Relaxed structures: CdZn2Se3

In CdZn2Se3, a fraction x of the Se atoms was replaced by S. Every composition used one cell of 12 atoms with 6 of these sites, and the atoms and the lattice relaxed.

CdZn2Se3 (Cc), relaxed in HSE12 (our DFT code):
{"group": "Cc", "cell": {"a": 7.141, "b": 12.401, "c": 7.125, "beta": 109.21}, "sites": [["Cd", "4a", 0.5, 0.4135, 0.5001], ["Se", "4a", 0.3637, 0.4072, 0.1091], ["Se", "4a", 0.3664, 0.2396, 0.6291], ["Se", "4a", 0.3917, 0.0818, 0.1306], ["Zn", "4a", 0.4988, 0.246, 0.9979], ["Zn", "4a", 0.4998, 0.0831, 0.4986]]}

CdZn2Se3 (Cc), relaxed in LDA (CP2K):
{"group": "Cc", "cell": {"a": 7.018, "b": 12.19, "c": 6.998, "beta": 109.19}, "sites": [["Cd", "4a", 0.0004, 0.0862, 0.001], ["Se", "4a", 0.3628, 0.4061, 0.1083], ["Se", "4a", 0.3657, 0.239, 0.6293], ["Se", "4a", 0.3933, 0.0815, 0.1311], ["Zn", "4a", 0.499, 0.2454, 0.9973], ["Zn", "4a", 0.4992, 0.0832, 0.4983]]}

CdZn2Se2S (Cc), relaxed in PBEsol (our DFT code):
{"group": "Cc", "cell": {"a": 6.951, "b": 12.084, "c": 6.966, "beta": 109.17}, "sites": [["Cd", "4a", 0.0068, 0.0815, 0.0087], ["S", "4a", 0.1369, 0.0919, 0.3913], ["Se", "4a", 0.1074, 0.4176, 0.3684], ["Se", "4a", 0.1332, 0.2592, 0.8703], ["Zn", "4a", 0.006, 0.2477, 0.4989], ["Zn", "4a", 0.4892, 0.0835, 0.4972]]}

CdZn2Se2S (Cc), relaxed in r2SCAN (our DFT code):
{"group": "Cc", "cell": {"a": 6.995, "b": 12.17, "c": 7.012, "beta": 109.12}, "sites": [["Cd", "4a", 0.0067, 0.0816, 0.0085], ["S", "4a", 0.1374, 0.0925, 0.3918], ["Se", "4a", 0.1068, 0.4177, 0.3681], ["Se", "4a", 0.1334, 0.2595, 0.8701], ["Zn", "4a", 0.0059, 0.2481, 0.4989], ["Zn", "4a", 0.4893, 0.0836, 0.4972]]}

CdZn2SeS2 (Cc), relaxed in HSE06 (our DFT code):
{"group": "Cc", "cell": {"a": 6.909, "b": 12.063, "c": 6.929, "beta": 109.2}, "sites": [["Cd", "4a", 0.0104, 0.0858, 0.0048], ["S", "4a", 0.1335, 0.2585, 0.8696], ["S", "4a", 0.1359, 0.0933, 0.3917], ["Se", "4a", 0.1072, 0.4171, 0.3692], ["Zn", "4a", 0.4943, 0.0899, 0.4933], ["Zn", "4a", 0.4983, 0.2516, 0.0061]]}

CdZn2SeS2 (Cc), relaxed in PBEsol (our DFT code):
{"group": "Cc", "cell": {"a": 6.828, "b": 11.923, "c": 6.846, "beta": 109.2}, "sites": [["Cd", "4a", 0.0106, 0.0857, 0.0046], ["S", "4a", 0.1341, 0.2589, 0.8693], ["S", "4a", 0.1363, 0.0939, 0.3924], ["Se", "4a", 0.1063, 0.4173, 0.3689], ["Zn", "4a", 0.4943, 0.0902, 0.4929], ["Zn", "4a", 0.4981, 0.2515, 0.0066]]}

CdZn2SeS2 (Cc), relaxed in r2SCAN (our DFT code):
{"group": "Cc", "cell": {"a": 6.871, "b": 12.015, "c": 6.89, "beta": 109.13}, "sites": [["Cd", "4a", 0.0106, 0.0858, 0.0043], ["S", "4a", 0.1341, 0.2594, 0.8692], ["S", "4a", 0.1366, 0.0944, 0.3928], ["Se", "4a", 0.1058, 0.4174, 0.3688], ["Zn", "4a", 0.4942, 0.09, 0.4932], ["Zn", "4a", 0.4983, 0.2512, 0.0064]]}

CdZn2SeS2 (Cc), relaxed in HSE12 (our DFT code):
{"group": "Cc", "cell": {"a": 6.898, "b": 12.045, "c": 6.918, "beta": 109.2}, "sites": [["Cd", "4a", 0.0104, 0.0858, 0.0048], ["S", "4a", 0.1334, 0.2585, 0.8696], ["S", "4a", 0.1358, 0.0933, 0.3916], ["Se", "4a", 0.1073, 0.4171, 0.3693], ["Zn", "4a", 0.4943, 0.0898, 0.4933], ["Zn", "4a", 0.4983, 0.2516, 0.0061]]}

CdZn2SeS2 (Cc), relaxed in LDA (CP2K):
{"group": "Cc", "cell": {"a": 6.776, "b": 11.842, "c": 6.795, "beta": 109.19}, "sites": [["Cd", "4a", 0.0092, 0.0855, 0.004], ["S", "4a", 0.1347, 0.2593, 0.8689], ["S", "4a", 0.1374, 0.0948, 0.3934], ["Se", "4a", 0.1053, 0.4175, 0.3687], ["Zn", "4a", 0.495, 0.0905, 0.493], ["Zn", "4a", 0.498, 0.2512, 0.0068]]}

Cd2Zn4SeS5 (P1), relaxed in PBEsol (our DFT code):
12
Lattice="3.3939 -5.9105 -0.0009 3.3893 5.9078 0.0004 -2.2271 0.0016 6.4066" pbc="T T T"
Cd 3.39 -4.896 0.002
Zn 3.39 2.904 0.018
Se 3.291 -0.961 2.361
S 3.48 2.82 2.365
S 0.059 1.108 2.511
Zn 2.253 -2.973 3.243
Zn 2.248 1.059 3.239
Cd 2.342 4.882 3.224
S 2.365 -2.839 5.576
S 2.174 0.985 5.565
S -1.061 -1.112 5.723
Zn 1.171 -0.983 6.335

CdZn2S3 (Cc), relaxed in HSE06 (our DFT code):
{"group": "Cc", "cell": {"a": 6.821, "b": 11.853, "c": 6.802, "beta": 109.16}, "sites": [["Cd", "4a", 0.5, 0.4133, 0.5004], ["S", "4a", 0.3628, 0.4064, 0.1079], ["S", "4a", 0.3656, 0.2386, 0.6295], ["S", "4a", 0.3933, 0.0817, 0.1311], ["Zn", "4a", 0.4988, 0.2457, 0.9978], ["Zn", "4a", 0.4999, 0.083, 0.4986]]}

CdZn2S3 (Cc), relaxed in HSE12 (our DFT code):
{"group": "Cc", "cell": {"a": 6.811, "b": 11.836, "c": 6.792, "beta": 109.16}, "sites": [["Cd", "4a", 0.5, 0.4133, 0.5005], ["S", "4a", 0.3628, 0.4064, 0.1079], ["S", "4a", 0.3657, 0.2386, 0.6294], ["S", "4a", 0.3932, 0.0817, 0.1311], ["Zn", "4a", 0.4988, 0.2457, 0.9978], ["Zn", "4a", 0.4999, 0.083, 0.4986]]}

CdZn2S3 (Cc), relaxed in LDA (CP2K):
{"group": "Cc", "cell": {"a": 6.692, "b": 11.633, "c": 6.665, "beta": 109.1}, "sites": [["Cd", "4a", 0.0005, 0.0864, 0.0015], ["S", "4a", 0.3611, 0.4046, 0.1062], ["S", "4a", 0.3645, 0.2375, 0.63], ["S", "4a", 0.3958, 0.0813, 0.132], ["Zn", "4a", 0.4992, 0.2449, 0.9974], ["Zn", "4a", 0.4993, 0.0832, 0.4983]]}
